Tetragonal Sc2CS from first principles

This crystal was built from Al2CS (P-4m2) by replacing Al by Sc.

Structure relaxed by r2SCAN in our DFT code. Also run on that structure: RPA@r2SCAN (VASP). Relaxed separately: PBEsol (our DFT code) and the machine-learned potential PET-OMat-S.

Computing times, on virtual CPUs of a shared AMD EPYC server
Method | k-points | One run
r2SCAN (our DFT code) | 11×11×7 | 47 s on 1 CPU
r2SCAN (VASP) | 11×11×7 | not given
PBEsol (our DFT code) | 11×11×7 | 25 s on 1 CPU
r2SCAN (our DFT code, second run) | 11×11×7 | 20 s on 1 CPU
HISS (our DFT code) | 10×10×7 | 92 s on 4 CPUs
HSE06 (our DFT code) | 10×10×7 | 87 s on 4 CPUs
RPA@r2SCAN (VASP) | n/a | not given
PET-OMat-S | n/a | under 1 s on 1 CPU
One run is the wall time to compute the 4-atom cell from scratch, at fixed geometry with those k-points, plus any analysis of its bands, orbitals and charges, which differs between methods. The RPA's time for a cell covers about twenty starts of its program, on the primitive cell and several k-meshes, which count as one run.

The formation energy's elemental references include diamond-cubic C and the S8 molecule. The RPA's numerical error is about 5 meV per atom in a crystal with a clear gap and 15 in one without, or at times three times that, so it doesn't resolve smaller differences. The density of states is a broadened average over interpolated bands, and can be 20% or more from the value at the Fermi level itself.

Formation energy (eV/atom): r2SCAN gives −1.159, PBEsol gives −0.923, RPA@r2SCAN gives −1.093, PET-OMat-S gives −0.952
Volume per atom (Å³): r2SCAN gives 19.76, PBEsol gives 19.23, PET-OMat-S gives 19.91
Bulk modulus (GPa): PET-OMat-S gives 86
Density of states at E_F (states/eV per atom): r2SCAN gives 0.09, PBEsol gives 0.14
Highest phonon at Γ (cm⁻¹): PBEsol gives 555, PET-OMat-S gives 558

It has no band gap in r2SCAN, and the states at the Fermi level are mainly C p and Sc d.

At 0 K, PBEsol finds almost no stiffness against one strain.

{"space_group": "P-4m2 (No. 115)", "abc_angstrom": [3.69, 3.69, 5.804], "angles": [90, 90, 90], "sites": [["C", "1a", 0, 0, 0], ["Sc", "2g", 0, 0.5, 0.1991], ["S", "1c", 0.5, 0.5, 0.5]]}